Relaxed structures: In2BPAs2

In In2BPAs2, a fraction x of the In atoms was replaced by Al. Every composition used one cell of 12 atoms with 4 of these sites, and the atoms and the lattice relaxed.

Al2BPAs2 (I-4m2), relaxed in PBE (GPAW):
{"group": "I-4m2", "cell": {"a": 3.753, "c": 16.5}, "sites": [["Al", "4f", 0, 0.5, 0.5863], ["As", "4e", 0, 0, 0.3195], ["B", "2c", 0, 0.5, 0.25], ["P", "2a", 0, 0, 0]]}
